Relaxed structures: Pb2SiGe3

In Pb2SiGe3, a fraction x of the Ge atoms was replaced by C. Every composition used one cell of 6 atoms with 3 of these sites, and the atoms and the lattice relaxed.

Pb2SiGe3 (P3m1), relaxed in MS-PBEl (VASP):
{"group": "P3m1", "cell": {"a": 4.309, "c": 10.648}, "sites": [["Ge", "1a", 0, 0, 0.0177], ["Ge", "1a", 0, 0, 0.2513], ["Ge", "1c", "2/3", "1/3", 0.6674], ["Pb", "1b", "1/3", "2/3", 0.5722], ["Pb", "1c", "2/3", "1/3", 0.9233], ["Si", "1b", "1/3", "2/3", 0.3181]]}

Pb2SiGe3 (P3m1), relaxed in LDA (CP2K):
{"group": "P3m1", "cell": {"a": 4.189, "c": 10.346}, "sites": [["Ge", "1a", 0, 0, 0.0172], ["Ge", "1a", 0, 0, 0.252], ["Ge", "1c", "2/3", "1/3", 0.667], ["Pb", "1b", "1/3", "2/3", 0.5723], ["Pb", "1c", "2/3", "1/3", 0.9229], ["Si", "1b", "1/3", "2/3", 0.3186]]}

Pb2SiGe2C (P3m1), relaxed in PBEsol (our DFT code):
{"group": "P3m1", "cell": {"a": 3.998, "c": 10.172}, "sites": [["C", "1a", 0, 0, 0.0252], ["Ge", "1a", 0, 0, 0.2205], ["Ge", "1c", "2/3", "1/3", 0.6872], ["Pb", "1b", "1/3", "2/3", 0.5605], ["Pb", "1c", "2/3", "1/3", 0.9576], ["Si", "1b", "1/3", "2/3", 0.2991]]}

Pb2SiGe2C (P3m1), relaxed in MS-PBEl (VASP):
{"group": "P3m1", "cell": {"a": 4.037, "c": 10.192}, "sites": [["C", "1a", 0, 0, 0.0264], ["Ge", "1a", 0, 0, 0.222], ["Ge", "1c", "2/3", "1/3", 0.6843], ["Pb", "1b", "1/3", "2/3", 0.5618], ["Pb", "1c", "2/3", "1/3", 0.9561], ["Si", "1b", "1/3", "2/3", 0.2994]]}

Pb2SiGe2C (P3m1), relaxed in HSE03 (our DFT code):
{"group": "P3m1", "cell": {"a": 4.011, "c": 10.188}, "sites": [["C", "1a", 0, 0, 0.0252], ["Ge", "1a", 0, 0, 0.2205], ["Ge", "1c", "2/3", "1/3", 0.6865], ["Pb", "1b", "1/3", "2/3", 0.5609], ["Pb", "1c", "2/3", "1/3", 0.9577], ["Si", "1b", "1/3", "2/3", 0.2992]]}

Pb2SiGe2C (P3m1), relaxed in HSE06 (our DFT code):
{"group": "P3m1", "cell": {"a": 4.006, "c": 10.15}, "sites": [["C", "1a", 0, 0, 0.0246], ["Ge", "1a", 0, 0, 0.2206], ["Ge", "1c", "2/3", "1/3", 0.6863], ["Pb", "1b", "1/3", "2/3", 0.5615], ["Pb", "1c", "2/3", "1/3", 0.9576], ["Si", "1b", "1/3", "2/3", 0.2994]]}

Pb2SiGe2C (P3m1), relaxed in LDA (CP2K):
{"group": "P3m1", "cell": {"a": 3.939, "c": 9.863}, "sites": [["C", "1a", 0, 0, 0.0229], ["Ge", "1a", 0, 0, 0.2217], ["Ge", "1c", "2/3", "1/3", 0.684], ["Pb", "1b", "1/3", "2/3", 0.566], ["Pb", "1c", "2/3", "1/3", 0.9536], ["Si", "1b", "1/3", "2/3", 0.3018]]}

Pb2SiGeC2 (P3m1), unstable to distortion according to a learned potential, relaxed in PBEsol (our DFT code):
{"group": "P3m1", "cell": {"a": 3.272, "c": 12.032}, "sites": [["C", "1a", 0, 0, 0.283], ["C", "1c", "2/3", "1/3", 0.648], ["Ge", "1a", 0, 0, 0.1088], ["Pb", "1b", "1/3", "2/3", 0.5506], ["Pb", "1c", "2/3", "1/3", 0.8381], ["Si", "1b", "1/3", "2/3", 0.3215]]}

Pb2SiGeC2 (P3m1), unstable to distortion according to a learned potential, relaxed in HSE06 (our DFT code):
{"group": "P3m1", "cell": {"a": 3.302, "c": 12.031}, "sites": [["C", "1a", 0, 0, 0.285], ["C", "1c", "2/3", "1/3", 0.6426], ["Ge", "1a", 0, 0, 0.1129], ["Pb", "1b", "1/3", "2/3", 0.5526], ["Pb", "1c", "2/3", "1/3", 0.8312], ["Si", "1b", "1/3", "2/3", 0.3256]]}

Pb2SiGeC2 (P3m1), unstable to distortion according to a learned potential, relaxed in LDA (CP2K):
{"group": "P3m1", "cell": {"a": 3.257, "c": 11.755}, "sites": [["C", "1a", 0, 0, 0.2843], ["C", "1c", "2/3", "1/3", 0.6427], ["Ge", "1a", 0, 0, 0.1097], ["Pb", "1b", "1/3", "2/3", 0.5548], ["Pb", "1c", "2/3", "1/3", 0.8323], ["Si", "1b", "1/3", "2/3", 0.3262]]}

Pb2SiC3 (P3m1), relaxed in r2SCAN (our DFT code):
{"group": "P3m1", "cell": {"a": 3.52, "c": 8.996}, "sites": [["C", "1a", 0, 0, 0.0438], ["C", "1a", 0, 0, 0.2152], ["C", "1c", "2/3", "1/3", 0.6868], ["Pb", "1b", "1/3", "2/3", 0.584], ["Pb", "1c", "2/3", "1/3", 0.9356], ["Si", "1b", "1/3", "2/3", 0.2845]]}

Pb2SiC3 (P3m1), relaxed in PBEsol (our DFT code):
{"group": "P3m1", "cell": {"a": 3.501, "c": 8.964}, "sites": [["C", "1a", 0, 0, 0.0448], ["C", "1a", 0, 0, 0.2153], ["C", "1c", "2/3", "1/3", 0.687], ["Pb", "1b", "1/3", "2/3", 0.5834], ["Pb", "1c", "2/3", "1/3", 0.9352], ["Si", "1b", "1/3", "2/3", 0.2844]]}

Pb2SiC3 (P3m1), relaxed in MS-PBEl (VASP):
{"group": "P3m1", "cell": {"a": 3.529, "c": 9.014}, "sites": [["C", "1a", 0, 0, 0.0439], ["C", "1a", 0, 0, 0.2157], ["C", "1c", "2/3", "1/3", 0.6863], ["Pb", "1b", "1/3", "2/3", 0.5839], ["Pb", "1c", "2/3", "1/3", 0.9359], ["Si", "1b", "1/3", "2/3", 0.2842]]}

Pb2SiC3 (P3m1), relaxed in HSE03 (our DFT code):
{"group": "P3m1", "cell": {"a": 3.5, "c": 8.934}, "sites": [["C", "1a", 0, 0, 0.0426], ["C", "1a", 0, 0, 0.2154], ["C", "1c", "2/3", "1/3", 0.6869], ["Pb", "1b", "1/3", "2/3", 0.5847], ["Pb", "1c", "2/3", "1/3", 0.9359], ["Si", "1b", "1/3", "2/3", 0.2845]]}

Pb2SiC3 (P3m1), relaxed in HSE06 (our DFT code):
{"group": "P3m1", "cell": {"a": 3.494, "c": 8.919}, "sites": [["C", "1a", 0, 0, 0.0422], ["C", "1a", 0, 0, 0.2157], ["C", "1c", "2/3", "1/3", 0.6868], ["Pb", "1b", "1/3", "2/3", 0.5847], ["Pb", "1c", "2/3", "1/3", 0.9359], ["Si", "1b", "1/3", "2/3", 0.2847]]}

Pb2SiC3 (P3m1), relaxed in LDA (CP2K):
{"group": "P3m1", "cell": {"a": 3.446, "c": 8.735}, "sites": [["C", "1a", 0, 0, 0.0395], ["C", "1a", 0, 0, 0.2155], ["C", "1c", "2/3", "1/3", 0.6856], ["Pb", "1b", "1/3", "2/3", 0.5869], ["Pb", "1c", "2/3", "1/3", 0.9356], ["Si", "1b", "1/3", "2/3", 0.2868]]}
